InBiNF (P3m1)

This crystal was derived from AuSbPF (P3m1; itself made from BeO by substitution) by replacing Sb by Bi, then replacing P by N, then replacing Au by In.

How was it computed?
We optimised the atoms and lattice with plane-wave PBE+D3(BJ) in VASP, keeping the symmetry.

Computing times, on virtual CPUs of a shared server
Method | k-points | One run
PBE+D3(BJ) (VASP) | 12×12×6 | 3.4 min on 1 CPU
r2SCAN+D4 (VASP) | 12×12×6 | 7.4 min on 2 CPUs
One run is the wall time to compute the 4-atom cell from scratch, at fixed geometry with those k-points, plus any analysis of its bands, orbitals and charges, which differs between methods.

The density of states is a broadened average over interpolated bands, and can be 20% or more from the value at the Fermi level itself. The Fermi velocity is from interpolated bands, which at times puts it 10 to 20% too low.

What does the calculation predict?
Property | PBE+D3(BJ)
Formation energy (eV/atom) | −0.699
Volume per atom (Å³) | 19.34
Density of states at E_F (states/eV per atom) | 0.18
Mean Fermi velocity (10⁵ m/s) | 10.5

It has no band gap in PBE+D3(BJ).

Where are the atoms?
The crystal is trigonal (P3m1). Its primitive cell in JSON:
{"lattice_angstrom": [[3.5133, 0.0, 0.0], [-1.7567, 3.0426, 0.0], [0.0, 0.0, 7.2361]], "species": ["F", "N", "Bi", "In"], "fractional": [[0.6667, 0.3333, 0.7821], [0.3333, 0.6667, 0.3986], [0.3333, 0.6667, 0.0801], [0.6667, 0.3333, 0.4941]]}